Crystal record: Y3Ga8 (Immm)

Y3Ga8 was modelled from Ca3Ga8 (Immm) by replacing Ca by Y.

Method
r2SCAN: meta-GGA DFT, gave the structure
PBEsol: plane-wave DFT, relaxed for itself
PET-OMat-S: machine-learned potential, relaxed for itself

Computing times, on virtual CPUs of a shared Intel Xeon (Granite Rapids) server
Method | k-points | One run
r2SCAN | 7×7×7 | 4.4 min on 1 CPU
PBEsol | 7×7×7 | 66 s on 1 CPU
r2SCAN+rVV10 | 7×7×7 | 3 min on 2 CPUs
PET-OMat-S | n/a | under 1 s on 1 CPU
One run is the wall time to compute the 11-atom cell from scratch, at fixed geometry with those k-points, plus any analysis of its bands, orbitals and charges, which differs between methods.

The density of states is a broadened average over interpolated bands, and can be 20% or more from the value at the Fermi level itself.

Structure
The crystal is orthorhombic (Immm). Its primitive cell in JSON:
{"lattice_angstrom": [[0.0, -4.1548, 0.0], [-4.2118, 0.0, 0.0], [-2.1059, 2.0774, -12.4983]], "species": ["Y", "Y", "Y", "Ga", "Ga", "Ga", "Ga", "Ga", "Ga", "Ga", "Ga"], "fractional": [[0.0, 0.0, 0.0], [0.1436, 0.3564, 0.2873], [0.8564, 0.6436, 0.7127], [0.7492, 0.2508, 0.4984], [0.2508, 0.7492, 0.5016], [0.548, 0.452, 0.096], [0.452, 0.548, 0.904], [0.4053, 0.0947, 0.8107], [0.5947, 0.9053, 0.1893], [0.3094, 0.1906, 0.6189], [0.6906, 0.8094, 0.3811]]}

Stability
At 0 K, PET-OMat-S finds it unstable, with imaginary vibration at the zone centre (down to 41i cm⁻¹).

Properties
Property | r2SCAN | PBEsol | PET-OMat-S
Formation energy (eV/atom) | −0.630 | −0.590 | −0.527
Volume per atom (Å³) | 19.88 | 19.38 | 20.40
Density of states within 0.4 eV of E_F (states/eV per atom) | 0.27 | 0.30 | n/a

It has no band gap in r2SCAN.